Relaxed structures: SrZn2Sb2

In SrZn2Sb2, every Zn atom was replaced by Mg, Cu, Cd or Sn. Each began in the structure of SrZn2Sb2, and the atoms and the lattice relaxed within its symmetry.

SrZn2Sb2 (P-3m1), relaxed in optB88-vdW (CP2K):
{"group": "P-3m1", "cell": {"a": 4.594, "c": 7.739}, "sites": [["Sb", "2d", "1/3", "2/3", 0.267], ["Sr", "1a", 0, 0, 0], ["Zn", "2d", "1/3", "2/3", 0.6354]]}

SrMg2Sb2 (P-3m1), relaxed in optB88-vdW (CP2K):
{"group": "P-3m1", "cell": {"a": 4.766, "c": 7.897}, "sites": [["Mg", "2d", "1/3", "2/3", 0.6283], ["Sb", "2d", "1/3", "2/3", 0.2541], ["Sr", "1a", 0, 0, 0]]}

SrCu2Sb2 (P-3m1), unstable to distortion according to a learned potential, relaxed in PBE (VASP):
{"group": "P-3m1", "cell": {"a": 4.5, "c": 7.184}, "sites": [["Cu", "2d", "1/3", "2/3", 0.6796], ["Sb", "2d", "1/3", "2/3", 0.3048], ["Sr", "1a", 0, 0, 0]]}

SrCu2Sb2 (P-3m1), unstable to distortion according to a learned potential, relaxed in optB88-vdW (CP2K):
{"group": "P-3m1", "cell": {"a": 4.556, "c": 7.153}, "sites": [["Cu", "2d", "1/3", "2/3", 0.6832], ["Sb", "2d", "1/3", "2/3", 0.2998], ["Sr", "1a", 0, 0, 0]]}

SrCd2Sb2 (P-3m1), relaxed in optB88-vdW (CP2K):
{"group": "P-3m1", "cell": {"a": 4.821, "c": 7.898}, "sites": [["Cd", "2d", "1/3", "2/3", 0.6304], ["Sb", "2d", "1/3", "2/3", 0.2459], ["Sr", "1a", 0, 0, 0]]}

SrSn2Sb2 (P-3m1), unstable to distortion according to a learned potential, relaxed in r2SCAN (VASP):
{"group": "P-3m1", "cell": {"a": 5.374, "c": 6.803}, "sites": [["Sb", "2d", "1/3", "2/3", 0.2533], ["Sn", "2d", "1/3", "2/3", 0.6865], ["Sr", "1a", 0, 0, 0]]}

SrSn2Sb2 (P-3m1), unstable to distortion according to a learned potential, relaxed in PBE (VASP):
{"group": "P-3m1", "cell": {"a": 5.409, "c": 6.809}, "sites": [["Sb", "2d", "1/3", "2/3", 0.2484], ["Sn", "2d", "1/3", "2/3", 0.6885], ["Sr", "1a", 0, 0, 0]]}

SrSn2Sb2 (P-3m1), unstable to distortion according to a learned potential, relaxed in optB88-vdW (CP2K):
{"group": "P-3m1", "cell": {"a": 5.46, "c": 6.924}, "sites": [["Sb", "2d", "1/3", "2/3", 0.2446], ["Sn", "2d", "1/3", "2/3", 0.6828], ["Sr", "1a", 0, 0, 0]]}

SrSn2Sb2 (P-3m1), held on the lattice of SrZn2Sb2, relaxed in r2SCAN (VASP):
{"group": "P-3m1", "cell": {"a": 4.515, "c": 7.738}, "sites": [["Sb", "2d", "1/3", "2/3", 0.2012], ["Sn", "2d", "1/3", "2/3", 0.6326], ["Sr", "1a", 0, 0, 0]]}

SrSn2Sb2 (P-3m1), held on the lattice of SrZn2Sb2, relaxed in PBE (VASP):
{"group": "P-3m1", "cell": {"a": 4.562, "c": 7.758}, "sites": [["Sb", "2d", "1/3", "2/3", 0.2011], ["Sn", "2d", "1/3", "2/3", 0.6306], ["Sr", "1a", 0, 0, 0]]}

SrSn2Sb2 (P-3m1), held on the lattice of SrZn2Sb2, relaxed in optB88-vdW (CP2K):
{"group": "P-3m1", "cell": {"a": 4.594, "c": 7.74}, "sites": [["Sb", "2d", "1/3", "2/3", 0.1979], ["Sn", "2d", "1/3", "2/3", 0.6319], ["Sr", "1a", 0, 0, 0]]}
